Relaxed structures: WPd3

Films of WPd3 with (100) faces were cut to different thicknesses. Each has the bulk's composition, and bare surfaces. Indices refer to the conventional cell of the ordered crystal (Pmmn). On the hexagonal axes of the simpler crystal in which Pd and W aren't told apart, (100) is of the type {0001}. The in-plane lattice was held at the bulk's, and all atoms relaxed.

WPd3 (Pmmn), relaxed in PBEsol:
{"group": "Pmmn", "origin": 2, "cell": {"a": 4.522, "b": 5.381, "c": 4.785}, "sites": [["Pd", "2b", 0.25, 0.75, 0.1509], ["Pd", "4e", 0.25, 0.5001, 0.6621], ["W", "2a", 0.25, 0.25, 0.1598]]}

The (100) surface of WPd3 (Pmmn), 4.5 Å film, relaxed in r2SCAN:
8
Lattice="5.4034 0 0 0 4.8137 0 0 0 15.2611" pbc="T T F"
Pd 0 0.686 6.303
Pd 1.373 3.154 6.474
Pd 4.03 3.154 6.474
W 2.702 0.673 6.836
W 0 4.141 8.425
Pd 1.329 1.66 8.787
Pd 4.075 1.66 8.787
Pd 2.702 4.127 8.958

The (100) surface of WPd3 (Pmmn), 4.5 Å film, relaxed in PBEsol:
8
Lattice="5.3811 0 0 0 4.7849 0 0 0 15.2611" pbc="T T F"
Pd 0 0.702 6.35
Pd 1.365 3.149 6.488
Pd 4.016 3.149 6.488
W 2.691 0.687 6.809
W 0 4.098 8.453
Pd 1.326 1.636 8.774
Pd 4.056 1.636 8.774
Pd 2.691 4.083 8.911

The (100) surface of WPd3 (Pmmn), 6.8 Å film, relaxed in r2SCAN:
12
Lattice="5.4034 0 0 0 4.8137 0 0 0 17.5222" pbc="T T F"
Pd 0 0.75 6.482
Pd 1.355 3.202 6.507
Pd 4.049 3.202 6.507
W 2.702 0.748 6.657
Pd 1.34 1.604 8.761
Pd 4.064 1.604 8.761
W 0 4.044 8.761
Pd 2.702 4.07 8.761
W 2.702 0.748 10.866
Pd 0 0.75 11.04
Pd 1.355 3.202 11.015
Pd 4.049 3.202 11.015

The (100) surface of WPd3 (Pmmn), 6.8 Å film, relaxed in PBEsol:
12
Lattice="5.3811 0 0 0 4.7849 0 0 0 17.5222" pbc="T T F"
Pd 0 0.749 6.496
Pd 1.348 3.183 6.529
Pd 4.033 3.183 6.529
W 2.691 0.75 6.657
Pd 1.335 1.589 8.761
Pd 4.046 1.589 8.761
W 0 4.014 8.761
Pd 2.691 4.04 8.761
W 2.691 0.75 10.865
Pd 0 0.749 11.026
Pd 1.348 3.183 10.993
Pd 4.033 3.183 10.993

The (100) surface of WPd3 (Pmmn), 9.0 Å film, relaxed in r2SCAN:
16
Lattice="5.4034 0 0 0 4.8137 0 0 0 19.7833" pbc="T T F"
Pd 0 0.781 6.467
Pd 1.36 3.23 6.479
Pd 4.043 3.23 6.479
W 2.702 0.74 6.671
W 0 4.058 8.643
Pd 1.344 1.644 8.764
Pd 4.059 1.644 8.764
Pd 2.702 4.125 8.801
Pd 0 0.689 10.982
Pd 1.357 3.17 11.019
Pd 4.046 3.17 11.019
W 2.702 0.756 11.14
W 0 4.074 13.112
Pd 1.341 1.584 13.304
Pd 4.062 1.584 13.304
Pd 2.702 4.033 13.316

The (100) surface of WPd3 (Pmmn), 9.0 Å film, relaxed in PBEsol:
16
Lattice="5.3811 0 0 0 4.7849 0 0 0 19.7833" pbc="T T F"
Pd 0 0.778 6.493
Pd 1.353 3.207 6.51
Pd 4.028 3.207 6.51
W 2.691 0.74 6.674
W 0 4.028 8.666
Pd 1.34 1.625 8.775
Pd 4.041 1.625 8.775
Pd 2.691 4.088 8.798
Pd 0 0.696 10.985
Pd 1.351 3.16 11.009
Pd 4.031 3.16 11.009
W 2.691 0.757 11.117
W 0 4.045 13.109
Pd 1.338 1.578 13.273
Pd 4.044 1.578 13.273
Pd 2.691 4.007 13.291
